Relaxed structures: MgTi4Co5

In MgTi4Co5, every Ti atom was replaced by V or Zr. Each began in the structure of MgTi4Co5, and the atoms and the lattice relaxed within its symmetry.

MgTi4Co5 (P4/mmm), spin-polarized, relaxed in LDA (GPAW):
{"group": "P4/mmm", "cell": {"a": 2.911, "c": 14.615}, "sites": [["Co", "1d", 0.5, 0.5, 0.5], ["Co", "2h", 0.5, 0.5, 0.1154], ["Co", "2h", 0.5, 0.5, 0.3037], ["Mg", "1a", 0, 0, 0], ["Ti", "2g", 0, 0, 0.2004], ["Ti", "2g", 0, 0, 0.4011]]}

MgTi4Co5 (P4/mmm), spin-polarized, relaxed in MS1 (VASP) (doubtful):
{"group": "P4/mmm", "cell": {"a": 2.991, "c": 15.191}, "sites": [["Co", "1d", 0.5, 0.5, 0.5], ["Co", "2h", 0.5, 0.5, 0.1149], ["Co", "2h", 0.5, 0.5, 0.3051], ["Mg", "1a", 0, 0, 0], ["Ti", "2g", 0, 0, 0.2013], ["Ti", "2g", 0, 0, 0.4007]]}

MgTi4Co5 (P4/mmm), spin-polarized, relaxed in r2SCAN (VASP) (doubtful):
{"group": "P4/mmm", "cell": {"a": 2.983, "c": 15.121}, "sites": [["Co", "1d", 0.5, 0.5, 0.5], ["Co", "2h", 0.5, 0.5, 0.1145], ["Co", "2h", 0.5, 0.5, 0.3044], ["Mg", "1a", 0, 0, 0], ["Ti", "2g", 0, 0, 0.1994], ["Ti", "2g", 0, 0, 0.4]]}

MgZr4Co5 (P4/mmm), spin-polarized, relaxed in LDA (GPAW) (doubtful):
{"group": "P4/mmm", "cell": {"a": 3.09, "c": 15.306}, "sites": [["Co", "1d", 0.5, 0.5, 0.5], ["Co", "2h", 0.5, 0.5, 0.1034], ["Co", "2h", 0.5, 0.5, 0.2955], ["Mg", "1a", 0, 0, 0], ["Zr", "2g", 0, 0, 0.1928], ["Zr", "2g", 0, 0, 0.3983]]}

MgZr4Co5 (P4/mmm), spin-polarized, relaxed in MS1 (VASP) (doubtful):
{"group": "P4/mmm", "cell": {"a": 3.192, "c": 15.958}, "sites": [["Co", "1d", 0.5, 0.5, 0.5], ["Co", "2h", 0.5, 0.5, 0.104], ["Co", "2h", 0.5, 0.5, 0.2993], ["Mg", "1a", 0, 0, 0], ["Zr", "2g", 0, 0, 0.1944], ["Zr", "2g", 0, 0, 0.3984]]}

MgZr4Co5 (P4/mmm), spin-polarized, relaxed in r2SCAN (VASP) (doubtful):
{"group": "P4/mmm", "cell": {"a": 3.183, "c": 15.859}, "sites": [["Co", "1d", 0.5, 0.5, 0.5], ["Co", "2h", 0.5, 0.5, 0.1031], ["Co", "2h", 0.5, 0.5, 0.2989], ["Mg", "1a", 0, 0, 0], ["Zr", "2g", 0, 0, 0.1924], ["Zr", "2g", 0, 0, 0.3977]]}

MgZr4Co5 (P4/mmm), held on the lattice of MgTi4Co5, relaxed in PBEsol (VASP) (doubtful):
{"group": "P4/mmm", "cell": {"a": 2.937, "c": 14.817}, "sites": [["Co", "1d", 0.5, 0.5, 0.5], ["Co", "2h", 0.5, 0.5, 0.0944], ["Co", "2h", 0.5, 0.5, 0.2919], ["Mg", "1a", 0, 0, 0], ["Zr", "2g", 0, 0, 0.1902], ["Zr", "2g", 0, 0, 0.3973]]}

MgZr4Co5 (P4/mmm), held on the lattice of MgTi4Co5, relaxed in LDA (GPAW):
{"group": "P4/mmm", "cell": {"a": 2.911, "c": 14.612}, "sites": [["Co", "1d", 0.5, 0.5, 0.5], ["Co", "2h", 0.5, 0.5, 0.0937], ["Co", "2h", 0.5, 0.5, 0.2914], ["Mg", "1a", 0, 0, 0], ["Zr", "2g", 0, 0, 0.1897], ["Zr", "2g", 0, 0, 0.3971]]}

MgZr4Co5 (P4/mmm), held on the lattice of MgTi4Co5, relaxed in r2SCAN (VASP):
{"group": "P4/mmm", "cell": {"a": 2.984, "c": 15.115}, "sites": [["Co", "1d", 0.5, 0.5, 0.5], ["Co", "2h", 0.5, 0.5, 0.0946], ["Co", "2h", 0.5, 0.5, 0.2917], ["Mg", "1a", 0, 0, 0], ["Zr", "2g", 0, 0, 0.1901], ["Zr", "2g", 0, 0, 0.3972]]}
